Relaxed structures: Al4As3Sb

One point defect at a time was put into Al4As3Sb: Al-on-As antisite (site 4 of 6); Li interstitial. The perfect cell has 64 atoms. Its lattice was held, and the atoms relaxed.

Al4As3Sb (P3m1), relaxed in r2SCAN:
{"group": "P3m1", "cell": {"a": 4.091, "c": 26.981}, "sites": [["Al", "1a", 0, 0, 0.1333], ["Al", "1a", 0, 0, 0.3753], ["Al", "1a", 0, 0, 0.6173], ["Al", "1a", 0, 0, 0.8755], ["Al", "1c", "2/3", "1/3", 0.0126], ["Al", "1c", "2/3", "1/3", 0.2543], ["Al", "1c", "2/3", "1/3", 0.4963], ["Al", "1c", "2/3", "1/3", 0.7381], ["As", "1a", 0, 0, 0.2249], ["As", "1a", 0, 0, 0.4669], ["As", "1a", 0, 0, 0.709], ["As", "1c", "2/3", "1/3", 0.104], ["As", "1c", "2/3", "1/3", 0.3459], ["As", "1c", "2/3", "1/3", 0.5879], ["Sb", "1a", 0, 0, 0.9738], ["Sb", "1c", "2/3", "1/3", 0.8368]]}

Al4As3Sb (P3m1), relaxed in PBEsol:
{"group": "P3m1", "cell": {"a": 4.087, "c": 26.921}, "sites": [["Al", "1a", 0, 0, 0.1332], ["Al", "1a", 0, 0, 0.3753], ["Al", "1a", 0, 0, 0.6173], ["Al", "1a", 0, 0, 0.8755], ["Al", "1c", "2/3", "1/3", 0.0126], ["Al", "1c", "2/3", "1/3", 0.2543], ["Al", "1c", "2/3", "1/3", 0.4963], ["Al", "1c", "2/3", "1/3", 0.738], ["As", "1a", 0, 0, 0.225], ["As", "1a", 0, 0, 0.467], ["As", "1a", 0, 0, 0.709], ["As", "1c", "2/3", "1/3", 0.1042], ["As", "1c", "2/3", "1/3", 0.346], ["As", "1c", "2/3", "1/3", 0.588], ["Sb", "1a", 0, 0, 0.9737], ["Sb", "1c", "2/3", "1/3", 0.8367]]}

Al4As3Sb (P3m1), relaxed in r2SCAN+D3(BJ)-ATM:
{"group": "P3m1", "cell": {"a": 4.077, "c": 26.873}, "sites": [["Al", "1b", "1/3", "2/3", 0.262], ["Al", "1b", "1/3", "2/3", 0.5037], ["Al", "1b", "1/3", "2/3", 0.7457], ["Al", "1b", "1/3", "2/3", 0.9873], ["Al", "1c", "2/3", "1/3", 0.1245], ["Al", "1c", "2/3", "1/3", 0.3827], ["Al", "1c", "2/3", "1/3", 0.6247], ["Al", "1c", "2/3", "1/3", 0.8667], ["As", "1b", "1/3", "2/3", 0.4121], ["As", "1b", "1/3", "2/3", 0.6541], ["As", "1b", "1/3", "2/3", 0.8959], ["As", "1c", "2/3", "1/3", 0.291], ["As", "1c", "2/3", "1/3", 0.5331], ["As", "1c", "2/3", "1/3", 0.7751], ["Sb", "1b", "1/3", "2/3", 0.1633], ["Sb", "1c", "2/3", "1/3", 0.0262]]}

A neutral Al-on-As antisite (site 4 of 6) in Al4As3Sb (P3m1), 64-atom cell, relaxed in r2SCAN:
{"group": "P3m1", "cell": {"a": 8.183, "c": 26.981}, "sites": [["Al", "1a", 0, 0, 0.124], ["Al", "1a", 0, 0, 0.3828], ["Al", "1a", 0, 0, 0.537], ["Al", "1a", 0, 0, 0.629], ["Al", "1a", 0, 0, 0.8667], ["Al", "1b", "1/3", "2/3", 0.2602], ["Al", "1b", "1/3", "2/3", 0.5034], ["Al", "1b", "1/3", "2/3", 0.7462], ["Al", "1b", "1/3", "2/3", 0.9879], ["Al", "3d", 0.001, 0.5005, 0.8676], ["Al", "3d", 0.0016, 0.5008, 0.3805], ["Al", "3d", 0.3325, 0.1663, 0.2615], ["Al", "3d", 0.3331, 0.1666, 0.9871], ["Al", "3d", 0.3361, 0.1681, 0.7475], ["Al", "3d", 0.3424, 0.1712, 0.5003], ["Al", "3d", 0.5005, 0.0011, 0.1241], ["Al", "3d", 0.5011, 0.0023, 0.6261], ["As", "1a", 0, 0, 0.2908], ["As", "1a", 0, 0, 0.7757], ["As", "1b", "1/3", "2/3", 0.4113], ["As", "1b", "1/3", "2/3", 0.6544], ["As", "1b", "1/3", "2/3", 0.8972], ["As", "3d", 0.0007, 0.5003, 0.5335], ["As", "3d", 0.0013, 0.5007, 0.2892], ["As", "3d", 0.0017, 0.5008, 0.7768], ["As", "3d", 0.3331, 0.1665, 0.8964], ["As", "3d", 0.3366, 0.1683, 0.6568], ["As", "3d", 0.3374, 0.1687, 0.4093], ["Sb", "1a", 0, 0, 0.0262], ["Sb", "1b", "1/3", "2/3", 0.1618], ["Sb", "3d", 0.3329, 0.1664, 0.1629], ["Sb", "3d", 0.5004, 0.0008, 0.0263]]}

A neutral Al-on-As antisite (site 4 of 6) in Al4As3Sb (P3m1), 64-atom cell, relaxed in PBEsol:
{"group": "P3m1", "cell": {"a": 8.174, "c": 26.921}, "sites": [["Al", "1a", 0, 0, 0.124], ["Al", "1a", 0, 0, 0.3834], ["Al", "1a", 0, 0, 0.5368], ["Al", "1a", 0, 0, 0.6291], ["Al", "1a", 0, 0, 0.8665], ["Al", "1b", "1/3", "2/3", 0.26], ["Al", "1b", "1/3", "2/3", 0.5036], ["Al", "1b", "1/3", "2/3", 0.7461], ["Al", "1b", "1/3", "2/3", 0.988], ["Al", "3d", 0.0012, 0.5006, 0.8677], ["Al", "3d", 0.0021, 0.501, 0.3805], ["Al", "3d", 0.3322, 0.1661, 0.2618], ["Al", "3d", 0.3331, 0.1665, 0.9869], ["Al", "3d", 0.3365, 0.1683, 0.7475], ["Al", "3d", 0.3418, 0.1709, 0.5004], ["Al", "3d", 0.5008, 0.0017, 0.1241], ["Al", "3d", 0.5011, 0.0023, 0.6261], ["As", "1a", 0, 0, 0.2912], ["As", "1a", 0, 0, 0.7753], ["As", "1b", "1/3", "2/3", 0.4114], ["As", "1b", "1/3", "2/3", 0.6542], ["As", "1b", "1/3", "2/3", 0.8972], ["As", "3d", 0.0005, 0.5003, 0.5335], ["As", "3d", 0.0016, 0.5008, 0.2891], ["As", "3d", 0.002, 0.501, 0.7767], ["As", "3d", 0.333, 0.1665, 0.8961], ["As", "3d", 0.3365, 0.1683, 0.6566], ["As", "3d", 0.3379, 0.1689, 0.4092], ["Sb", "1a", 0, 0, 0.0263], ["Sb", "1b", "1/3", "2/3", 0.1617], ["Sb", "3d", 0.3326, 0.1663, 0.1632], ["Sb", "3d", 0.5006, 0.0012, 0.0264]]}

A neutral Li interstitial in Al4As3Sb (P3m1), 64-atom cell, relaxed in r2SCAN:
{"group": "P3m1", "cell": {"a": 8.183, "c": 26.981}, "sites": [["Al", "1a", 0, 0, 0.1217], ["Al", "1a", 0, 0, 0.3859], ["Al", "1a", 0, 0, 0.6244], ["Al", "1a", 0, 0, 0.8662], ["Al", "1b", "1/3", "2/3", 0.2627], ["Al", "1b", "1/3", "2/3", 0.5034], ["Al", "1b", "1/3", "2/3", 0.7452], ["Al", "1b", "1/3", "2/3", 0.987], ["Al", "3d", 0.0002, 0.5001, 0.6245], ["Al", "3d", 0.0002, 0.5001, 0.8661], ["Al", "3d", 0.0011, 0.5006, 0.1245], ["Al", "3d", 0.3243, 0.1622, 0.265], ["Al", "3d", 0.3333, 0.1666, 0.7452], ["Al", "3d", 0.334, 0.167, 0.504], ["Al", "3d", 0.3355, 0.1678, 0.9865], ["Al", "3d", 0.5002, 0.0004, 0.3829], ["As", "1a", 0, 0, 0.2942], ["As", "1a", 0, 0, 0.5327], ["As", "1a", 0, 0, 0.7747], ["As", "1b", "1/3", "2/3", 0.4112], ["As", "1b", "1/3", "2/3", 0.6538], ["As", "1b", "1/3", "2/3", 0.8958], ["As", "3d", 0, 0.5, 0.7746], ["As", "3d", 0.0005, 0.5002, 0.5329], ["As", "3d", 0.3333, 0.1666, 0.6537], ["As", "3d", 0.3336, 0.1668, 0.8954], ["As", "3d", 0.3348, 0.1674, 0.4122], ["As", "3d", 0.5004, 0.0009, 0.2905], ["Li", "1c", "2/3", "1/3", 0.213], ["Sb", "1a", 0, 0, 0.0244], ["Sb", "1b", "1/3", "2/3", 0.1639], ["Sb", "3d", 0.3275, 0.1638, 0.1639], ["Sb", "3d", 0.5, 0.0001, 0.0263]]}

A neutral Li interstitial in Al4As3Sb (P3m1), 64-atom cell, relaxed in PBEsol:
{"group": "P3m1", "cell": {"a": 8.174, "c": 26.921}, "sites": [["Al", "1a", 0, 0, 0.121], ["Al", "1a", 0, 0, 0.3866], ["Al", "1a", 0, 0, 0.6245], ["Al", "1a", 0, 0, 0.8663], ["Al", "1b", "1/3", "2/3", 0.2628], ["Al", "1b", "1/3", "2/3", 0.5033], ["Al", "1b", "1/3", "2/3", 0.7453], ["Al", "1b", "1/3", "2/3", 0.987], ["Al", "3d", 0.0002, 0.5001, 0.6247], ["Al", "3d", 0.0003, 0.5001, 0.8661], ["Al", "3d", 0.0006, 0.5003, 0.1247], ["Al", "3d", 0.324, 0.162, 0.265], ["Al", "3d", 0.3332, 0.1666, 0.7453], ["Al", "3d", 0.3342, 0.1671, 0.5042], ["Al", "3d", 0.3365, 0.1683, 0.9864], ["Al", "3d", 0.5003, 0.0007, 0.3828], ["As", "1a", 0, 0, 0.2947], ["As", "1a", 0, 0, 0.5326], ["As", "1a", 0, 0, 0.7746], ["As", "1b", "1/3", "2/3", 0.4109], ["As", "1b", "1/3", "2/3", 0.6537], ["As", "1b", "1/3", "2/3", 0.8956], ["As", "3d", 0.0001, 0.5, 0.7745], ["As", "3d", 0.0007, 0.5004, 0.5328], ["As", "3d", 0.3332, 0.1666, 0.6535], ["As", "3d", 0.3338, 0.1669, 0.8952], ["As", "3d", 0.3352, 0.1676, 0.4122], ["As", "3d", 0.5007, 0.0015, 0.2902], ["Li", "1c", "2/3", "1/3", 0.2131], ["Sb", "1a", 0, 0, 0.0238], ["Sb", "1b", "1/3", "2/3", 0.164], ["Sb", "3d", 0.0001, 0.5001, 0.0265], ["Sb", "3d", 0.3264, 0.1632, 0.1641]]}

A neutral Li interstitial in Al4As3Sb (P3m1), 64-atom cell, relaxed in r2SCAN+D3(BJ)-ATM:
{"group": "P3m1", "cell": {"a": 8.153, "c": 26.873}, "sites": [["Al", "1a", 0, 0, 0.1217], ["Al", "1a", 0, 0, 0.3861], ["Al", "1a", 0, 0, 0.6243], ["Al", "1a", 0, 0, 0.8662], ["Al", "1b", "1/3", "2/3", 0.2628], ["Al", "1b", "1/3", "2/3", 0.5032], ["Al", "1b", "1/3", "2/3", 0.7452], ["Al", "1b", "1/3", "2/3", 0.987], ["Al", "3d", 0.0002, 0.5001, 0.6244], ["Al", "3d", 0.0003, 0.5001, 0.866], ["Al", "3d", 0.0009, 0.5005, 0.1246], ["Al", "3d", 0.3241, 0.1621, 0.2651], ["Al", "3d", 0.3332, 0.1666, 0.7451], ["Al", "3d", 0.3341, 0.167, 0.504], ["Al", "3d", 0.3357, 0.1678, 0.9865], ["Al", "3d", 0.5003, 0.0005, 0.3828], ["As", "1a", 0, 0, 0.2944], ["As", "1a", 0, 0, 0.5326], ["As", "1a", 0, 0, 0.7747], ["As", "1b", "1/3", "2/3", 0.4111], ["As", "1b", "1/3", "2/3", 0.6537], ["As", "1b", "1/3", "2/3", 0.8957], ["As", "3d", 0.0001, 0.5, 0.7746], ["As", "3d", 0.0005, 0.5003, 0.5328], ["As", "3d", 0.3333, 0.1666, 0.6536], ["As", "3d", 0.3336, 0.1668, 0.8954], ["As", "3d", 0.3349, 0.1675, 0.4121], ["As", "3d", 0.5005, 0.001, 0.2904], ["Li", "1c", "2/3", "1/3", 0.2135], ["Sb", "1a", 0, 0, 0.0244], ["Sb", "1b", "1/3", "2/3", 0.1641], ["Sb", "3d", 0.3273, 0.1636, 0.1641], ["Sb", "3d", 0.5, 0.0001, 0.0264]]}
